Crystal record: HgV2O6 (Amm2)

HgV2O6 was built from ZnV2O6 (Amm2) by replacing Zn by Hg.

How was it computed?
We optimised the atoms and lattice with plane-wave HSE06 in VASP, keeping the symmetry. We then ran PBEsol+SOC (VASP) on the result. For comparison we relaxed it with r2SCAN (VASP) and the machine-learned potential MACE-MPA-0+D3(BJ).

Computing times, on virtual CPUs of a shared Intel Xeon server
Method | k-points | One run
HSE06 (VASP) | 3×3×3 | not given
r2SCAN (VASP) | 5×5×5 | not given
PBEsol+SOC (VASP) | 5×5×5 | not given
rSCAN (Quantum ESPRESSO) | 5×5×5 | 11 min on 8 CPUs
OFR2 (VASP) | 5×5×5 | not given
B3PW91 (VASP) | 3×3×3 | not given
MACE-MPA-0+D3(BJ) | n/a | under 1 s on 1 CPU
One run is the wall time to compute the 9-atom cell from scratch, at fixed geometry with those k-points, plus any analysis of its bands, orbitals and charges, which differs between methods. Semilocal runs correct the energies, forces and stresses of HSE06 (VASP) for a coarse k-mesh, and a single run's time leaves them out.

A machine-learned potential finds that this structure, once disturbed, distorts and gains at least 33 meV per atom. The HSE06 k-mesh is coarse, which can put its gap about 0.05 eV off.

Where are the atoms?
The crystal is orthorhombic (Amm2). Its primitive cell in POSCAR format:
HgV2O6
1.0
5.1819 0 0
0 3.0052 5.149
0 -3.0052 5.149
O V Hg
6 2 1
Direct
0 0.7841 0.7841
0.5 0.3602 0.3602
0.7554 0.7665 0.3701
0.2446 0.3701 0.7665
0.2446 0.7665 0.3701
0.7554 0.3701 0.7665
0 0.6269 0.6269
0.5 0.5125 0.5125
0 0.0024 0.0024

V has 5 O at 1.57 to 1.87 Å; Hg has 5 O at 2.25 to 2.31 Å.

What does the calculation predict?
Property | Method and value
Band gap (eV) | HSE06 gives 2.83, r2SCAN gives 1.57, PBEsol+SOC gives 1.11
Formation energy (eV/atom) | HSE06 gives −1.892, r2SCAN gives −1.957
Volume per atom (Å³) | HSE06 gives 17.82, r2SCAN gives 17.85, MACE-MPA-0+D3(BJ) gives 18.56
Harmonic-mean electron mass (m_e) | r2SCAN gives 1.114
Highest TO phonon at Γ (cm⁻¹) | MACE-MPA-0+D3(BJ) gives 991

In HSE06 the conduction edge is mainly V d.

What is known of its stability?
At 0 K, PBEsol in the program GPAW finds it unstable against strain.